Relaxed structures: SnO

Biaxial strain was applied to SnO in the (001) plane. Positive strain is tensile. The atoms and the rest of the lattice relaxed, so that the only stress is the imposed one.

SnO (P4/nmm), -1.6% biaxial strain in the (001) plane, relaxed in PBE+D3(BJ) (VASP):
{"group": "P4/nmm", "origin": 2, "cell": {"a": 3.776, "c": 4.793}, "sites": [["O", "2a", 0.25, 0.75, 0], ["Sn", "2c", 0.25, 0.25, 0.2469]]}

SnO (P4/nmm), -0.8% biaxial strain in the (001) plane, relaxed in PBE+D3(BJ) (VASP):
{"group": "P4/nmm", "origin": 2, "cell": {"a": 3.807, "c": 4.77}, "sites": [["O", "2a", 0.25, 0.75, 0], ["Sn", "2c", 0.25, 0.25, 0.2458]]}

SnO (P4/nmm), +0.8% biaxial strain in the (001) plane, relaxed in PBE+D3(BJ) (VASP):
{"group": "P4/nmm", "origin": 2, "cell": {"a": 3.868, "c": 4.723}, "sites": [["O", "2a", 0.25, 0.75, 0], ["Sn", "2c", 0.25, 0.25, 0.2438]]}

SnO (P4/nmm), +1.6% biaxial strain in the (001) plane, relaxed in PBE+D3(BJ) (VASP):
{"group": "P4/nmm", "origin": 2, "cell": {"a": 3.899, "c": 4.694}, "sites": [["O", "2a", 0.25, 0.75, 0], ["Sn", "2c", 0.25, 0.25, 0.243]]}

SnO (P4/nmm), +1.6% biaxial strain in the (001) plane, other dimensions held, relaxed in PBE+D3(BJ) (VASP):
{"group": "P4/nmm", "origin": 2, "cell": {"a": 3.899, "c": 4.749}, "sites": [["O", "2a", 0.25, 0.75, 0], ["Sn", "2c", 0.25, 0.25, 0.2407]]}
